Relaxed structures from a DFT study of In on Dy's site in Dy2O3 (Ia-3)

They can include metastable forms and reference structures, such as a clean host or a free molecule. Learned potentials proposed many of the starting structures, and made any amorphous part.

A periodic cell (Dy63InO96, charge -2), relaxed in r2SCAN:
160
Lattice="-10.5989 -10.5989 0 -10.5989 0 -10.5989 0 -10.5989 -10.5989" pbc="T T T"
O -14.872 -14.428 -19.826
O -12.379 -12.166 -19.82
O -17.265 -16.945 -19.695
Dy -13.589 -15.9 -18.55
Dy -12.935 -10.566 -18.524
Dy -15.87 -13.24 -18.201
Dy -10.615 -7.973 -18.239
O -17.253 -14.851 -17.392
O -9.224 -9.545 -17.391
O -16.949 -19.695 -17.267
O -14.851 -17.392 -17.252
O -14.533 -11.629 -17.346
O -11.597 -12.089 -17.183
O -19.697 -17.267 -16.949
O -14.383 -14.517 -16.933
O -12.07 -9.21 -16.885
Dy -13.24 -18.201 -15.867
Dy -15.886 -15.885 -15.885
Dy -10.601 -15.881 -15.901
Dy -18.552 -13.589 -15.901
Dy -13.232 -12.887 -15.884
Dy -15.903 -10.602 -15.882
Dy -10.588 -10.584 -15.887
Dy -5.311 -10.597 -15.906
Dy -7.95 -8.28 -15.904
O -14.431 -19.825 -14.874
O -17.394 -17.251 -14.851
O -12.084 -14.503 -14.839
O -9.08 -11.964 -14.836
O -14.405 -9.22 -14.847
O -11.627 -17.344 -14.532
O -16.934 -14.382 -14.517
O -14.839 -12.084 -14.504
O -9.533 -9.086 -14.511
O -11.644 -6.798 -14.526
O -14.518 -16.933 -14.382
O -19.826 -14.874 -14.431
O -9.22 -14.845 -14.404
O -11.958 -11.625 -14.367
O -6.676 -9.549 -14.406
Dy -15.901 -18.55 -13.59
Dy -10.588 -13.235 -13.584
Dy -2.993 -10.588 -13.251
Dy -12.909 -5.298 -13.25
Dy -18.202 -15.867 -13.24
Dy -12.886 -15.883 -13.23
Dy -13.584 -10.587 -13.236
Dy -8.28 -10.591 -13.24
Dy -10.563 -18.525 -12.934
Dy -15.883 -13.23 -12.887
Dy -5.298 -13.248 -12.909
Dy -10.592 -7.942 -12.905
O -12.176 -19.806 -12.391
O -19.805 -12.396 -12.178
O -9.21 -16.88 -12.068
O -14.504 -14.839 -12.084
O -6.677 -11.651 -12.093
O -17.18 -11.594 -12.089
O -11.96 -9.546 -12.085
O -9.214 -6.348 -12.106
O -11.626 -14.365 -11.958
O -9.548 -12.084 -11.96
O -14.836 -9.079 -11.965
O -4.341 -9.123 -11.963
O -6.344 -6.782 -11.976
O -11.649 -3.822 -11.987
O -12.093 -6.676 -11.653
O -12.088 -17.18 -11.594
O -17.343 -14.532 -11.628
O -6.798 -14.523 -11.643
O -14.366 -11.957 -11.626
O -3.822 -11.985 -11.648
O -9.098 -9.221 -11.637
Dy -7.971 -18.235 -10.616
Dy -15.881 -15.902 -10.602
Dy -10.584 -15.885 -10.587
Dy -13.236 -13.583 -10.587
Dy -18.524 -12.936 -10.566
Dy -7.943 -12.904 -10.591
Dy -15.887 -10.586 -10.585
Dy -10.592 -10.59 -10.592
Dy -5.289 -10.606 -10.59
Dy -13.24 -8.279 -10.592
Dy -2.633 -8.272 -10.637
Dy -7.941 -7.602 -10.6
Dy -15.905 -5.309 -10.598
Dy -10.591 -5.288 -10.607
Dy -13.25 -2.993 -10.59
O -3.809 -6.67 -9.554
O -9.097 -3.965 -9.556
O -9.086 -14.509 -9.531
O -12.085 -11.959 -9.548
O -17.39 -9.221 -9.545
O -6.811 -9.229 -9.549
O -14.405 -6.674 -9.549
O -9.546 -17.389 -9.224
O -14.847 -14.403 -9.221
O -16.884 -12.067 -9.21
O -6.35 -12.106 -9.213
O -11.637 -9.097 -9.223
O -1.158 -9.045 -9.195
O -9.549 -6.81 -9.23
O -11.965 -14.834 -9.079
O -9.223 -11.636 -9.099
O -3.965 -9.557 -9.097
O -14.51 -9.531 -9.086
O -6.67 -6.34 -9.106
O -11.963 -4.337 -9.123
O -9.194 -1.16 -9.043
Dy -10.592 -13.239 -8.28
Dy -5.3 -7.953 -8.298
Dy -15.904 -7.948 -8.28
Dy -10.634 -2.634 -8.272
Dy -18.238 -10.613 -7.974
Dy -8.297 -5.3 -7.954
Dy -2.988 -5.309 -7.954
Dy -8.281 -15.904 -7.949
Dy -12.906 -10.59 -7.943
Dy -7.603 -10.599 -7.941
Dy -10.599 -7.94 -7.603
Dy -5.296 -2.645 -7.605
O -14.526 -11.643 -6.798
O -9.23 -9.548 -6.812
O -1.373 -6.352 -6.803
O -11.976 -6.341 -6.783
O -6.673 -4.256 -6.8
O -9.55 -14.405 -6.676
O -11.654 -12.092 -6.678
O -6.341 -9.106 -6.67
O -4.258 -6.8 -6.673
O -9.553 -3.809 -6.67
O -12.108 -9.212 -6.35
O -6.803 -1.372 -6.353
O -6.784 -11.976 -6.343
O -9.106 -6.67 -6.341
O -3.806 -3.936 -6.348
Dy -10.599 -15.905 -5.311
Dy -13.25 -12.908 -5.299
Dy -10.608 -10.59 -5.289
Dy -7.954 -8.298 -5.299
Dy -2.647 -7.604 -5.296
Dy -5.303 -5.302 -5.303
Dy -7.953 -2.987 -5.31
O -9.126 -11.963 -4.343
O -6.801 -6.673 -4.257
O -1.512 -3.949 -4.277
O -9.559 -9.097 -3.967
O -6.347 -3.804 -3.936
O -4.277 -1.51 -3.949
O -11.987 -11.648 -3.823
O -6.671 -9.555 -3.811
O -3.937 -6.347 -3.805
Dy -10.59 -13.249 -2.994
Dy -5.311 -7.953 -2.988
Dy -8.273 -10.636 -2.632
Dy -7.604 -5.294 -2.646
O -3.948 -4.275 -1.511
O -6.35 -6.799 -1.373
O -9.03 -9.185 -1.168
In -0.244 -0.241 -0.228

A periodic cell (Dy63InO96, charge -1, atomic moments summing to 0.7 μB), relaxed in r2SCAN:
160
Lattice="-10.5989 -10.5989 0 -10.5989 0 -10.5989 0 -10.5989 -10.5989" pbc="T T T"
O -12.166 -12.017 -20.07
O -14.859 -14.409 -19.823
O -17.262 -16.938 -19.693
Dy -13.59 -15.903 -18.551
Dy -12.908 -10.589 -18.551
Dy -15.891 -13.246 -18.204
Dy -10.603 -7.955 -18.212
O -17.264 -14.854 -17.392
O -14.53 -11.641 -17.381
O -9.221 -9.549 -17.386
O -16.938 -19.693 -17.262
O -14.854 -17.392 -17.265
O -11.635 -12.093 -17.243
O -19.693 -17.262 -16.938
O -14.394 -14.524 -16.942
O -12.084 -9.223 -16.912
Dy -13.246 -18.204 -15.891
Dy -15.891 -15.892 -15.892
Dy -18.551 -13.59 -15.903
Dy -13.245 -12.9 -15.894
Dy -10.593 -10.596 -15.899
Dy -7.949 -8.288 -15.898
O -14.41 -19.823 -14.859
O -17.392 -17.264 -14.854
O -12.089 -14.52 -14.852
O -14.403 -9.227 -14.851
O -9.097 -11.973 -14.848
O -11.641 -17.381 -14.53
O -16.942 -14.395 -14.524
O -14.852 -12.09 -14.52
O -9.548 -9.1 -14.519
O -11.641 -6.796 -14.523
O -14.524 -16.942 -14.395
O -19.823 -14.859 -14.41
O -9.226 -14.851 -14.403
O -11.966 -11.64 -14.392
O -6.675 -9.556 -14.402
Dy -15.902 -18.551 -13.59
Dy -10.597 -13.247 -13.588
Dy -18.204 -15.891 -13.247
Dy -12.899 -15.894 -13.245
Dy -13.588 -10.597 -13.247
Dy -8.291 -10.599 -13.247
Dy -2.987 -10.594 -13.245
Dy -12.909 -5.299 -13.249
Dy -10.589 -18.551 -12.909
Dy -15.894 -13.245 -12.9
Dy -5.299 -13.248 -12.909
Dy -10.598 -7.949 -12.906
O -12.018 -20.069 -12.167
O -9.223 -16.912 -12.084
O -14.52 -14.852 -12.09
O -17.243 -11.635 -12.093
O -6.678 -11.648 -12.097
O -11.968 -9.555 -12.093
O -9.223 -6.349 -12.1
O -11.64 -14.391 -11.966
O -20.069 -12.167 -12.018
O -9.555 -12.093 -11.968
O -14.848 -9.097 -11.973
O -4.287 -9.112 -11.972
O -6.346 -6.794 -11.971
O -11.649 -3.813 -11.977
O -12.093 -17.243 -11.635
O -17.381 -14.53 -11.641
O -6.796 -14.523 -11.641
O -14.392 -11.966 -11.64
O -3.813 -11.977 -11.649
O -9.103 -9.228 -11.642
O -12.097 -6.678 -11.649
Dy -7.954 -18.212 -10.603
Dy -10.596 -15.898 -10.593
Dy -13.247 -13.588 -10.597
Dy -18.551 -12.909 -10.589
Dy -7.949 -12.906 -10.598
Dy -15.899 -10.593 -10.596
Dy -10.597 -10.598 -10.598
Dy -5.298 -10.604 -10.6
Dy -13.247 -8.291 -10.599
Dy -2.643 -8.291 -10.61
Dy -7.949 -7.608 -10.6
Dy -10.6 -5.298 -10.604
Dy -5.297 -5.3 -10.599
Dy -13.245 -2.988 -10.595
O -12.093 -11.968 -9.555
O -6.804 -9.23 -9.556
O -14.402 -6.675 -9.556
O -3.813 -6.668 -9.556
O -9.105 -3.951 -9.56
O -9.1 -14.519 -9.548
O -17.386 -9.221 -9.549
O -9.549 -17.386 -9.221
O -14.851 -14.403 -9.227
O -16.912 -12.084 -9.223
O -6.349 -12.1 -9.224
O -11.642 -9.103 -9.228
O -1.113 -9.046 -9.19
O -9.556 -6.804 -9.231
O -11.973 -14.848 -9.097
O -9.228 -11.642 -9.103
O -3.951 -9.56 -9.104
O -14.519 -9.548 -9.1
O -6.675 -6.345 -9.107
O -11.972 -4.287 -9.112
O -9.191 -1.113 -9.045
Dy -10.599 -13.247 -8.291
Dy -5.302 -7.952 -8.297
Dy -15.898 -7.949 -8.289
Dy -10.609 -2.644 -8.29
Dy -18.212 -10.603 -7.954
Dy -8.297 -5.302 -7.952
Dy -2.993 -5.306 -7.951
Dy -8.288 -15.898 -7.949
Dy -12.906 -10.598 -7.949
Dy -7.608 -10.6 -7.949
Dy -10.6 -7.949 -7.608
Dy -5.295 -2.646 -7.608
O -14.523 -11.641 -6.796
O -9.23 -9.556 -6.805
O -11.97 -6.346 -6.794
O -1.374 -6.34 -6.791
O -6.673 -4.255 -6.802
O -9.556 -14.402 -6.675
O -11.649 -12.097 -6.678
O -6.344 -9.107 -6.676
O -4.255 -6.802 -6.673
O -9.555 -3.813 -6.668
O -6.793 -11.971 -6.346
O -12.1 -9.224 -6.349
O -9.107 -6.676 -6.345
O -3.805 -3.933 -6.345
O -6.79 -1.374 -6.34
Dy -13.248 -12.909 -5.3
Dy -10.604 -10.6 -5.298
Dy -5.299 -10.599 -5.298
Dy -7.952 -8.297 -5.302
Dy -2.646 -7.607 -5.295
Dy -10.598 -5.298 -5.3
Dy -5.304 -5.305 -5.305
Dy 0 -5.3 -5.301
Dy -7.95 -2.993 -5.306
Dy -5.3 0.001 -5.3
O -9.112 -11.973 -4.288
O -6.802 -6.673 -4.255
O -1.505 -3.937 -4.262
O -9.56 -9.105 -3.951
O -6.344 -3.806 -3.933
O -4.262 -1.505 -3.937
O -11.977 -11.649 -3.813
O -6.668 -9.556 -3.814
O -3.932 -6.344 -3.806
Dy -10.594 -13.245 -2.988
Dy -5.306 -7.951 -2.993
Dy -8.29 -10.61 -2.643
Dy -7.607 -5.295 -2.646
O -3.937 -4.262 -1.506
O -6.34 -6.79 -1.375
O -9.045 -9.191 -1.113
Dy -5.3 -5.3 0
In -0.006 -0.006 -0.005

A periodic cell (Dy31InO48, charge +2), relaxed in HSE06:
80
Lattice="0 0 -10.5989 0 10.5989 0 10.5989 0 0" pbc="T T T"
Dy 2.63 2.993 -10.586
Dy 0.002 5.284 -10.588
Dy 2.926 8.094 -10.542
O 1.307 9.557 -9.72
O 3.81 1.374 -9.579
O 9.142 9.341 -9.619
O 6.808 3.933 -9.548
O 1.532 6.673 -9.528
O 9.52 1.574 -9.228
O 1.042 3.811 -9.211
O 6.32 6.812 -9.244
O 4.268 9.108 -9.177
O 6.667 1.05 -9.111
O 3.931 4.265 -9.115
O 9.226 6.403 -9.09
Dy 10.582 7.941 -8.373
Dy 5.306 2.668 -8.299
Dy 3.058 0.058 -7.954
Dy 8.289 0.024 -7.933
Dy 2.32 5.293 -7.925
Dy 7.604 5.308 -7.948
Dy 0.003 2.657 -7.594
Dy 5.31 7.929 -7.572
O 1.359 0.948 -6.866
O 9.226 4.257 -6.818
O 3.918 6.356 -6.776
O 6.676 9.559 -6.806
O 4.235 1.468 -6.706
O 6.341 3.797 -6.679
O 1.035 6.844 -6.688
O 9.595 9.105 -6.714
O 9.13 1.359 -6.318
O 1.497 3.905 -6.334
O 6.814 6.667 -6.337
O 3.759 9.245 -6.343
Dy 2.649 2.292 -5.303
Dy 7.948 2.991 -5.31
Dy 5.299 5.291 -5.306
Dy 10.597 5.302 -5.333
Dy 2.638 7.623 -5.27
Dy 7.963 8.299 -5.335
Dy 0.015 10.582 -5.271
Dy 5.3 10.584 -5.301
O 6.785 1.365 -4.279
O 3.804 3.893 -4.287
O 9.124 6.693 -4.247
O 9.553 3.816 -3.951
O 6.351 9.085 -3.964
O 1.504 9.213 -4.004
O 1.067 1.498 -3.922
O 4.239 6.777 -3.945
O 3.914 1.022 -3.777
O 6.675 4.259 -3.798
O 1.349 6.33 -3.8
O 9.234 9.533 -3.799
Dy 5.307 2.649 -3.009
Dy 10.522 7.867 -3.019
Dy 2.99 5.246 -2.688
Dy 8.288 5.291 -2.658
Dy 7.585 10.588 -2.681
Dy 2.356 0.077 -2.575
Dy 5.331 7.917 -2.363
Dy 10.584 2.687 -2.334
O 9.186 1.063 -1.54
O 1.363 4.249 -1.497
O 6.707 6.355 -1.503
O 3.904 9.476 -1.484
O 6.331 1.491 -1.387
O 4.242 3.754 -1.383
O 9.583 6.824 -1.348
O 3.868 6.582 -1.111
O 6.781 9.231 -1.072
O 1.371 1.348 -0.974
O 9.091 3.941 -1.05
O 1.058 9.168 -0.571
Dy 5.317 0.009 -0.015
In 10.355 0.265 -0.015
Dy 7.891 2.343 -0.019
Dy 5.344 5.246 -0.035
Dy 7.938 7.646 -0.013

A periodic cell (Dy31InO48), relaxed in HSE06:
80
Lattice="0 0 -10.5989 0 10.5989 0 10.5989 0 0" pbc="T T T"
Dy 7.969 2.282 -10.591
Dy 2.64 2.979 -10.585
O 3.816 1.375 -9.554
O 6.809 3.924 -9.56
O 1.498 6.686 -9.56
O 9.141 9.257 -9.622
O 9.617 1.457 -9.259
O 1.045 3.817 -9.226
O 6.347 6.805 -9.238
O 4.233 9.102 -9.233
O 6.684 1.041 -9.102
O 3.93 4.257 -9.099
O 9.229 6.362 -9.107
O 1.34 9.618 -9.145
Dy 5.306 2.652 -8.292
Dy 0.008 7.97 -8.32
Dy 2.979 0.015 -7.961
Dy 7.612 5.306 -7.955
Dy 8.315 10.586 -7.973
Dy 2.309 5.307 -7.949
Dy 0.015 2.64 -7.621
Dy 5.295 7.954 -7.616
O 1.375 1.046 -6.784
O 9.233 4.249 -6.808
O 3.926 6.351 -6.797
O 6.673 9.559 -6.812
O 4.255 1.502 -6.67
O 6.349 3.804 -6.674
O 1.04 6.81 -6.678
O 9.558 9.1 -6.688
O 9.102 1.368 -6.367
O 6.792 6.671 -6.351
O 3.792 9.234 -6.352
O 1.501 3.931 -6.345
Dy 5.298 0 -5.3
Dy 10.597 0.001 -5.302
Dy 2.65 2.31 -5.294
Dy 7.952 2.984 -5.307
Dy -0.001 5.3 -5.302
Dy 5.297 5.298 -5.303
Dy 2.644 7.613 -5.296
Dy 7.946 8.289 -5.312
O 6.805 1.364 -4.253
O 3.803 3.926 -4.251
O 9.094 6.668 -4.258
O 1.493 9.231 -4.239
O 1.04 1.499 -3.916
O 9.557 3.789 -3.927
O 4.248 6.793 -3.93
O 6.343 9.094 -3.933
O 3.922 1.041 -3.791
O 6.671 4.25 -3.808
O 1.364 6.349 -3.795
O 9.221 9.55 -3.819
Dy 5.305 2.645 -2.988
Dy 10.584 7.957 -2.982
Dy 8.288 5.289 -2.653
Dy 2.281 0.011 -2.631
Dy 2.984 5.293 -2.648
Dy 7.618 10.585 -2.644
Dy 10.586 2.629 -2.285
Dy 5.288 7.947 -2.312
O 9.256 0.979 -1.459
O 1.367 4.235 -1.497
O 6.667 6.344 -1.506
O 3.913 9.559 -1.501
O 6.361 1.494 -1.37
O 4.248 3.791 -1.367
O 9.55 6.782 -1.379
O 0.978 9.142 -1.345
O 6.781 9.223 -1.051
O 1.456 1.342 -0.982
O 9.1 3.913 -1.042
O 3.787 6.674 -1.043
In -0.001 0.001 -0.002
Dy -0.001 5.3 -0.003
Dy 5.299 5.298 -0.004
Dy 7.957 7.619 -0.016
Dy 2.627 8.316 -0.016
Dy 5.298 10.597 -0.001

A periodic cell (Dy31InO48, charge -1, net moment 1 μB), relaxed in HSE06:
80
Lattice="0 0 -10.5989 0 10.5989 0 10.5989 0 0" pbc="T T T"
Dy 7.966 7.614 -10.595
Dy 2.649 8.289 -10.588
O 6.801 3.923 -9.56
O 1.509 6.654 -9.556
O 3.812 1.369 -9.55
O 9.046 9.188 -9.483
O 9.509 1.544 -9.202
O 1.059 3.799 -9.226
O 6.353 6.787 -9.228
O 4.286 9.102 -9.224
O 6.667 1.039 -9.1
O 3.942 4.254 -9.097
O 9.235 6.317 -9.105
O 1.406 9.496 -9.052
Dy 5.309 2.642 -8.292
Dy 10.597 7.96 -8.294
Dy 8.302 0.007 -7.96
Dy 2.316 5.296 -7.954
Dy 7.619 5.286 -7.956
Dy 2.989 10.591 -7.958
Dy 0.005 2.638 -7.619
Dy 5.318 7.952 -7.61
O 1.382 1.046 -6.797
O 9.237 4.251 -6.791
O 3.942 6.34 -6.802
O 6.681 9.556 -6.791
O 4.266 1.498 -6.667
O 6.353 3.793 -6.666
O 1.048 6.788 -6.673
O 9.569 9.097 -6.653
O 9.115 1.372 -6.323
O 1.511 3.929 -6.342
O 6.812 6.663 -6.345
O 3.817 9.224 -6.345
Dy 2.655 2.303 -5.3
Dy 7.965 2.986 -5.29
Dy 0.009 5.296 -5.301
Dy 5.31 5.297 -5.299
Dy 2.653 7.607 -5.31
Dy 7.963 8.289 -5.298
Dy 0.009 10.596 -5.298
Dy 5.308 10.595 -5.299
O 6.799 1.368 -4.256
O 3.806 3.93 -4.255
O 9.106 6.662 -4.259
O 1.504 9.222 -4.279
O 1.052 1.496 -3.942
O 9.57 3.805 -3.927
O 4.263 6.799 -3.933
O 6.35 9.093 -3.933
O 3.935 1.035 -3.807
O 6.676 4.25 -3.796
O 1.381 6.34 -3.809
O 9.235 9.546 -3.802
Dy 5.299 2.64 -2.989
Dy 0.014 7.953 -2.981
Dy 7.627 0.001 -2.643
Dy 2.999 5.306 -2.644
Dy 8.302 5.297 -2.646
Dy 2.315 10.584 -2.636
Dy 0.02 2.635 -2.306
Dy 5.31 7.95 -2.307
O 9.2 1.114 -1.564
O 1.385 4.274 -1.494
O 6.675 6.337 -1.503
O 3.956 9.556 -1.498
O 6.329 1.491 -1.373
O 4.264 3.805 -1.372
O 9.56 6.794 -1.373
O 1.127 9.031 -1.408
O 1.558 1.394 -1.101
O 9.11 3.943 -1.039
O 3.818 6.669 -1.039
O 6.807 9.223 -1.049
Dy 7.972 2.302 -0.012
Dy 2.651 2.977 -0.005
Dy 0.01 5.297 0
Dy 5.309 5.295 -0.001
In 0.002 10.588 -0.006
Dy 5.31 10.595 0

A periodic cell (Dy31InO48, charge -2), relaxed in HSE06:
80
Lattice="0 0 -10.5989 0 10.5989 0 10.5989 0 0" pbc="T T T"
Dy 5.338 -0.001 -10.571
Dy 0.038 5.325 -10.596
Dy 7.97 7.608 -10.586
Dy 2.691 8.266 -10.556
O 6.807 3.918 -9.551
O 3.808 1.367 -9.54
O 1.532 6.655 -9.527
O 9.496 1.52 -9.219
O 1.067 3.793 -9.23
O 6.34 6.765 -9.226
O 4.318 9.113 -9.198
O 8.842 9.051 -9.234
O 6.67 1.065 -9.078
O 3.944 4.246 -9.098
O 9.255 6.281 -9.096
O 1.393 9.481 -9.072
Dy 5.305 2.643 -8.284
Dy 10.584 7.977 -8.272
Dy 2.324 5.29 -7.952
Dy 7.623 5.284 -7.956
Dy 2.965 10.584 -7.972
Dy 8.282 0.037 -7.92
Dy 10.595 2.624 -7.645
Dy 5.342 7.957 -7.601
O 1.377 1.055 -6.804
O 9.232 4.238 -6.798
O 3.954 6.341 -6.802
O 6.673 9.568 -6.756
O 4.258 1.497 -6.667
O 6.354 3.793 -6.651
O 1.056 6.791 -6.676
O 9.602 9.111 -6.596
O 3.809 9.22 -6.358
O 9.123 1.396 -6.295
O 1.509 3.928 -6.35
O 6.826 6.664 -6.338
Dy 0.01 0.024 -5.272
Dy 2.654 2.31 -5.304
Dy 7.971 2.991 -5.263
Dy 0.005 5.303 -5.32
Dy 5.317 5.305 -5.289
Dy 2.651 7.61 -5.31
Dy 7.972 8.304 -5.29
Dy 5.287 10.592 -5.293
O 6.775 1.369 -4.269
O 3.803 3.942 -4.253
O 9.101 6.663 -4.267
O 1.508 9.242 -4.321
O 1.075 1.517 -3.943
O 9.582 3.842 -3.935
O 4.27 6.815 -3.93
O 6.34 9.09 -3.932
O 3.93 1.042 -3.805
O 6.676 4.257 -3.78
O 1.381 6.327 -3.833
O 9.232 9.56 -3.792
Dy 5.295 2.637 -2.985
Dy 0.021 7.958 -2.987
Dy 7.621 0.01 -2.639
Dy 3.005 5.334 -2.636
Dy 8.317 5.305 -2.634
Dy 2.333 10.566 -2.616
Dy 0.052 2.677 -2.328
Dy 5.318 7.961 -2.29
O 9.053 1.376 -1.784
O 1.393 8.804 -1.557
O 1.409 4.307 -1.483
O 6.678 6.331 -1.505
O 4.016 9.593 -1.482
O 6.289 1.498 -1.353
O 4.252 3.799 -1.377
O 9.572 6.806 -1.374
O 1.545 1.388 -1.124
O 9.126 4.004 -1.002
O 3.857 6.66 -1.024
O 6.819 9.221 -1.035
In 10.343 10.33 -0.251
Dy 7.993 2.322 -0.029
Dy 2.638 2.954 -0.014
Dy 5.318 5.274 -0.003

A periodic cell (Dy31InO48, charge +1, net moment 1 μB), relaxed in HSE06:
80
Lattice="0 0 -10.5989 0 10.5989 0 10.5989 0 0" pbc="T T T"
Dy 7.952 2.303 -10.595
Dy 2.648 2.962 -10.59
In 10.557 0.072 -10.518
Dy 2.694 8.284 -10.548
O 3.812 1.37 -9.551
O 6.807 3.929 -9.557
O 1.504 6.686 -9.557
O 9.138 9.28 -9.61
O 9.587 1.498 -9.238
O 1.054 3.811 -9.235
O 6.351 6.814 -9.242
O 4.247 9.101 -9.222
O 1.343 9.624 -9.172
O 6.676 1.044 -9.111
O 3.926 4.249 -9.117
O 9.237 6.371 -9.12
Dy 5.306 2.657 -8.29
Dy 0.009 7.973 -8.315
Dy 2.976 0.019 -7.952
Dy 8.301 0.002 -7.961
Dy 2.32 5.307 -7.955
Dy 7.62 5.309 -7.961
Dy 0.014 2.652 -7.619
Dy 5.302 7.948 -7.61
O 1.374 1.05 -6.789
O 9.235 4.249 -6.814
O 3.93 6.35 -6.794
O 6.672 9.564 -6.811
O 4.254 1.505 -6.672
O 6.352 3.808 -6.675
O 1.044 6.814 -6.68
O 9.56 9.11 -6.688
O 9.11 1.37 -6.356
O 1.509 3.935 -6.358
O 6.796 6.674 -6.356
O 3.79 9.239 -6.344
Dy 5.313 0.005 -5.315
Dy 10.595 0.015 -5.309
Dy 2.658 2.333 -5.314
Dy 7.954 2.986 -5.31
Dy 0.005 5.283 -5.324
Dy 5.305 5.3 -5.304
Dy 2.659 7.607 -5.3
Dy 7.933 8.3 -5.324
O 6.804 1.369 -4.251
O 9.091 6.662 -4.275
O 3.815 3.927 -4.25
O 1.502 9.229 -4.182
O 1.06 1.511 -3.927
O 9.561 3.787 -3.928
O 4.249 6.787 -3.926
O 6.337 9.103 -3.933
O 3.93 1.051 -3.793
O 6.686 4.261 -3.8
O 1.366 6.329 -3.819
O 9.217 9.556 -3.838
Dy 10.551 7.915 -3.097
Dy 5.321 2.662 -2.987
Dy 2.352 0.059 -2.699
Dy 8.29 5.289 -2.661
Dy 2.983 5.285 -2.647
Dy 7.62 10.587 -2.642
Dy 10.578 2.621 -2.298
Dy 5.29 7.943 -2.315
O 1.369 4.199 -1.501
O 6.695 6.358 -1.506
O 3.855 9.537 -1.489
O 9.257 0.983 -1.441
O 6.356 1.495 -1.373
O 4.25 3.788 -1.368
O 9.622 6.854 -1.378
O 0.855 9.061 -1.277
O 6.763 9.229 -1.052
O 1.454 1.249 -0.993
O 9.102 3.935 -1.05
O 3.8 6.668 -1.038
Dy 5.299 0.013 -0.002
Dy 0.015 5.291 0
Dy 5.311 5.294 -0.007
Dy 7.957 7.64 -0.009

A periodic cell (Dy31InO48, charge +2), relaxed in DD-RSH-CAM:
80
Lattice="0 0 -10.5989 0 10.5989 0 10.5989 0 0" pbc="T T T"
Dy 2.629 2.99 -10.585
Dy 0.002 5.284 -10.591
Dy 2.921 8.098 -10.543
O 1.299 9.557 -9.729
O 3.815 1.376 -9.572
O 9.151 9.345 -9.623
O 6.806 3.932 -9.546
O 1.529 6.677 -9.53
O 9.529 1.561 -9.232
O 1.044 3.818 -9.212
O 6.325 6.811 -9.244
O 4.259 9.112 -9.177
O 6.669 1.052 -9.113
O 3.93 4.262 -9.118
O 9.226 6.406 -9.098
Dy 10.581 7.942 -8.374
Dy 5.308 2.67 -8.296
Dy 8.29 0.023 -7.936
Dy 3.06 0.061 -7.948
Dy 2.322 5.295 -7.926
Dy 7.608 5.309 -7.949
Dy 0.005 2.656 -7.599
Dy 5.309 7.93 -7.576
O 1.363 0.955 -6.857
O 9.226 4.254 -6.817
O 3.916 6.359 -6.773
O 6.677 9.556 -6.803
O 4.236 1.468 -6.702
O 6.344 3.803 -6.68
O 1.037 6.84 -6.69
O 9.592 9.108 -6.717
O 9.134 1.359 -6.325
O 1.495 3.904 -6.339
O 6.808 6.669 -6.342
O 3.765 9.245 -6.344
Dy 2.65 2.296 -5.3
Dy 7.948 2.988 -5.312
Dy 5.299 5.291 -5.306
Dy 10.598 5.298 -5.333
Dy 2.638 7.624 -5.27
Dy 7.961 8.297 -5.337
Dy 0.015 10.583 -5.272
Dy 5.303 10.585 -5.298
O 6.785 1.365 -4.273
O 3.808 3.894 -4.283
O 9.124 6.689 -4.25
O 9.55 3.814 -3.95
O 6.355 9.088 -3.961
O 1.498 9.213 -4.002
O 1.068 1.494 -3.917
O 4.236 6.774 -3.944
O 3.913 1.026 -3.777
O 6.675 4.255 -3.804
O 1.35 6.333 -3.805
O 9.232 9.529 -3.806
Dy 5.309 2.65 -3.005
Dy 10.52 7.865 -3.024
Dy 2.988 5.246 -2.687
Dy 8.285 5.288 -2.661
Dy 7.588 10.587 -2.678
Dy 2.355 0.077 -2.575
Dy 5.329 7.917 -2.365
Dy 10.582 2.682 -2.331
O 9.188 1.054 -1.525
O 1.364 4.241 -1.495
O 6.707 6.357 -1.503
O 3.901 9.476 -1.481
O 6.337 1.489 -1.386
O 4.239 3.758 -1.382
O 9.581 6.818 -1.353
O 9.093 3.937 -1.053
O 3.869 6.585 -1.11
O 6.773 9.23 -1.073
O 1.36 1.343 -0.969
O 1.057 9.183 -0.554
Dy 5.315 0.01 -0.015
In 10.358 0.26 -0.012
Dy 7.895 2.341 -0.016
Dy 5.344 5.248 -0.034
Dy 7.939 7.649 -0.017
